Relaxed structures: In2Ga2AsSb3

In In2Ga2AsSb3, a fraction x of the As atoms was replaced by P. Every composition used one cell of 24 atoms with 3 of these sites, and the atoms and the lattice relaxed.

In2Ga2AsSb3 (Cm), relaxed in r2SCAN:
{"group": "Cm", "cell": {"a": 14.626, "b": 4.399, "c": 7.659, "beta": 99.82}, "sites": [["As", "2a", 0.0576, 0, 0.6998], ["Ga", "2a", 0.0051, 0, 0.9913], ["Ga", "2a", 0.251, 0.5, 0.2441], ["In", "2a", 0.0023, 0.5, 0.5103], ["In", "2a", 0.2411, 0, 0.7523], ["Sb", "2a", 0.0668, 0.5, 0.176], ["Sb", "2a", 0.3061, 0, 0.4277], ["Sb", "2a", 0.32, 0.5, 0.9484]]}

In2Ga2AsSb3 (Cm), relaxed in r2SCAN+D3(BJ):
{"group": "Cm", "cell": {"a": 14.519, "b": 4.381, "c": 7.604, "beta": 99.86}, "sites": [["As", "2a", 0.0573, 0, 0.6994], ["Ga", "2a", 0.0052, 0, 0.9918], ["Ga", "2a", 0.2514, 0.5, 0.2445], ["In", "2a", 0.0022, 0.5, 0.5101], ["In", "2a", 0.2412, 0, 0.753], ["Sb", "2a", 0.0668, 0.5, 0.1758], ["Sb", "2a", 0.3058, 0, 0.4275], ["Sb", "2a", 0.3201, 0.5, 0.948]]}

In6Ga6As2PSb9 (P1), relaxed in PBEsol:
24
Lattice="4.3657 -1.3001 -7.4877 -6.5508 -7.2594 0.0006 -6.5507 7.2602 0.001" pbc="T T T"
Sb 2.187 -2.054 -6.15
Sb -6.548 -2.037 -6.167
Sb -2.193 -2.031 -6.185
Ga -2.182 -4.621 -5.66
Ga -4.371 2.606 -5.657
Ga 0 2.628 -5.656
Sb -4.361 -5.197 -4.278
Sb -6.56 2.06 -4.273
Sb -2.183 2.09 -4.268
In -2.191 -0.661 -3.675
In -10.863 -0.683 -3.635
In -6.601 -0.684 -3.637
As 0.009 -1.219 -2.261
P -8.734 -1.225 -2.247
As -4.379 -1.221 -2.25
In -8.733 -3.753 -1.856
In -4.368 -3.82 -1.852
In -6.553 3.445 -1.851
Sb -6.562 -4.708 -0.391
Sb -8.734 2.523 -0.395
Sb -4.357 2.556 -0.394
Ga -8.738 -0.12 -0.124
Ga -4.356 -0.079 -0.058
Ga -6.557 7.17 -0.063

In6Ga6As2PSb9 (P1), relaxed in r2SCAN+D3(BJ):
24
Lattice="4.3699 -1.2956 -7.4592 -6.5565 -7.2359 0.0012 -6.5563 7.2367 0.0011" pbc="T T T"
Sb -2.194 -2.027 -6.162
Sb -6.554 -2.033 -6.146
Sb 2.189 -2.049 -6.131
Ga -2.184 -4.612 -5.636
Ga -4.374 2.592 -5.634
Ga 0 2.614 -5.632
Sb -4.364 -5.176 -4.268
Sb -6.565 2.058 -4.265
Sb -2.185 2.086 -4.26
In -2.192 -0.656 -3.658
In -10.873 -0.676 -3.619
In -6.606 -0.676 -3.621
As 0.01 -1.213 -2.252
P -8.742 -1.219 -2.235
As -4.383 -1.213 -2.24
In -4.372 -3.81 -1.839
In -8.741 -3.748 -1.842
In -6.557 3.43 -1.84
Sb -6.566 -4.694 -0.395
Sb -8.742 2.517 -0.4
Sb -4.361 2.548 -0.397
Ga -8.745 -0.116 -0.117
Ga -4.361 -0.078 -0.053
Ga -6.562 7.147 -0.058

In6Ga6AsP2Sb9 (P1), relaxed in PBEsol:
24
Lattice="4.353 -1.2954 -7.4631 -6.5316 -7.2396 0.0018 -6.5314 7.2404 -0.0001" pbc="T T T"
Sb -2.183 -2.021 -6.164
Sb -6.524 -2.046 -6.131
Sb 2.172 -2.038 -6.147
Ga -2.175 -4.609 -5.638
Ga -4.356 2.608 -5.641
Ga -0.003 2.596 -5.637
Sb -6.533 2.046 -4.256
Sb -4.347 -5.165 -4.249
Sb -2.185 2.072 -4.247
In -10.835 -0.672 -3.629
In -6.527 -0.693 -3.594
In -2.236 -0.672 -3.63
As -0.001 -1.212 -2.253
P -8.697 -1.217 -2.247
P -4.367 -1.218 -2.238
In -8.709 -3.738 -1.848
In -4.353 -3.742 -1.848
In -6.533 3.438 -1.844
Sb -6.532 -4.685 -0.397
Sb -8.72 2.523 -0.4
Sb -4.343 2.528 -0.403
Ga -8.718 -0.124 -0.124
Ga -4.349 -0.113 -0.119
Ga -6.527 7.156 -0.059

In2Ga2PSb3 (Cm), relaxed in r2SCAN:
{"group": "Cm", "cell": {"a": 14.479, "b": 4.37, "c": 7.564, "beta": 99.81}, "sites": [["Ga", "2a", 0.0065, 0, 0.9847], ["Ga", "2a", 0.2528, 0.5, 0.2445], ["In", "2a", 0.0038, 0.5, 0.518], ["In", "2a", 0.2366, 0, 0.7529], ["P", "2a", 0.057, 0, 0.6995], ["Sb", "2a", 0.0671, 0.5, 0.1758], ["Sb", "2a", 0.3063, 0, 0.43], ["Sb", "2a", 0.3198, 0.5, 0.9446]]}

In2Ga2PSb3 (Cm), relaxed in PBEsol:
{"group": "Cm", "cell": {"a": 14.441, "b": 4.341, "c": 7.549, "beta": 99.83}, "sites": [["Ga", "2a", 0.0067, 0, 0.9839], ["Ga", "2a", 0.2525, 0.5, 0.2444], ["In", "2a", 0.0042, 0.5, 0.5177], ["In", "2a", 0.2359, 0, 0.7523], ["P", "2a", 0.0569, 0, 0.6989], ["Sb", "2a", 0.0669, 0.5, 0.1761], ["Sb", "2a", 0.3067, 0, 0.4314], ["Sb", "2a", 0.3201, 0.5, 0.9453]]}
